Relaxed structures: MoAlSb

Films of MoAlSb with (100) faces were cut to different thicknesses. Each has the bulk's composition, and bare surfaces. The in-plane lattice was held at the bulk's, and all atoms relaxed.

MoAlSb (I4mm), relaxed in PBEsol (VASP):
{"group": "I4mm", "cell": {"a": 3.435, "c": 8.579}, "sites": [["Al", "2a", 0, 0, 0.6576], ["Mo", "2a", 0, 0, 0.9997], ["Sb", "2a", 0, 0, 0.3361]]}

The (100) surface of MoAlSb (I4mm), 3.4 Å film, relaxed in r2SCAN (VASP):
6
Lattice="8.5831 0 0 0 3.4528 0 0 0 14.7173" pbc="T T F"
Sb 6.498 1.726 6.235
Al 2.042 1.726 6.372
Mo 8.569 0 6.719
Mo 4.277 1.726 7.998
Al 6.334 0 8.345
Sb 2.207 0 8.483

The (100) surface of MoAlSb (I4mm), 3.4 Å film, relaxed in PBEsol (VASP):
6
Lattice="8.5791 0 0 0 3.4345 0 0 0 14.7173" pbc="T T F"
Al 2.03 1.717 6.344
Sb 6.503 1.717 6.256
Mo 8.569 0 6.747
Mo 4.279 1.717 7.97
Al 6.319 0 8.374
Sb 2.213 0 8.461

The (100) surface of MoAlSb (I4mm), 5.2 Å film, relaxed in r2SCAN (VASP):
9
Lattice="8.5831 0 0 0 3.4528 0 0 0 16.4345" pbc="T T F"
Sb 7.146 1.726 6.286
Al 1.288 1.726 6.534
Mo 4.359 1.726 7.058
Sb 2.647 0 8.217
Al 5.981 0 8.217
Mo 8.53 0 8.217
Mo 4.359 1.726 9.377
Al 1.288 1.726 9.901
Sb 7.146 1.726 10.148

The (100) surface of MoAlSb (I4mm), 5.2 Å film, relaxed in PBEsol (VASP):
9
Lattice="8.5791 0 0 0 3.4345 0 0 0 16.4345" pbc="T T F"
Sb 7.143 1.717 6.309
Al 1.309 1.717 6.47
Mo 4.353 1.717 7.063
Sb 2.628 0 8.217
Al 5.973 0 8.217
Mo 8.516 0 8.217
Mo 4.353 1.717 9.372
Al 1.309 1.717 9.964
Sb 7.143 1.717 10.125

The (100) surface of MoAlSb (I4mm), 6.9 Å film, relaxed in r2SCAN (VASP):
12
Lattice="8.5831 0 0 0 3.4528 0 0 0 18.1518" pbc="T T F"
Sb 7.076 1.726 6.374
Al 1.493 1.726 6.562
Mo 4.276 1.726 6.731
Mo 8.546 0 8.145
Al 5.665 0 8.178
Sb 2.872 0 8.267
Sb 7.163 1.726 9.885
Al 1.373 1.726 9.974
Mo 4.255 1.726 10.007
Mo 8.568 0 11.421
Al 5.784 0 11.59
Sb 2.784 0 11.777

The (100) surface of MoAlSb (I4mm), 6.9 Å film, relaxed in PBEsol (VASP):
12
Lattice="8.5791 0 0 0 3.4345 0 0 0 18.1518" pbc="T T F"
Sb 7.066 1.717 6.4
Al 1.492 1.717 6.538
Mo 4.285 1.717 6.745
Al 5.663 0 8.198
Mo 8.543 0 8.164
Sb 2.865 0 8.265
Sb 7.154 1.717 9.887
Al 1.374 1.717 9.953
Mo 4.253 1.717 9.988
Mo 8.575 0 11.407
Al 5.781 0 11.614
Sb 2.776 0 11.752

The (100) surface of MoAlSb (I4mm), 8.6 Å film, relaxed in r2SCAN (VASP):
15
Lattice="8.5831 0 0 0 3.4528 0 0 0 19.869" pbc="T T F"
Sb 7.121 1.726 6.409
Al 1.447 1.726 6.535
Mo 4.301 1.726 6.761
Sb 2.848 0 8.219
Al 5.684 0 8.185
Mo 8.56 0 8.203
Al 1.329 1.726 9.935
Mo 4.26 1.726 9.935
Sb 7.164 1.726 9.935
Sb 2.848 0 11.65
Al 5.684 0 11.684
Mo 8.56 0 11.666
Mo 4.301 1.726 13.108
Al 1.447 1.726 13.334
Sb 7.121 1.726 13.46

The (100) surface of MoAlSb (I4mm), 8.6 Å film, relaxed in PBEsol (VASP):
15
Lattice="8.5791 0 0 0 3.4345 0 0 0 19.869" pbc="T T F"
Sb 7.106 1.717 6.437
Al 1.457 1.717 6.511
Mo 4.305 1.717 6.776
Sb 2.842 0 8.225
Al 5.68 0 8.211
Mo 8.557 0 8.212
Al 1.33 1.717 9.935
Mo 4.252 1.717 9.935
Sb 7.166 1.717 9.935
Sb 2.842 0 11.644
Al 5.68 0 11.658
Mo 8.557 0 11.657
Mo 4.305 1.717 13.093
Al 1.457 1.717 13.358
Sb 7.106 1.717 13.432
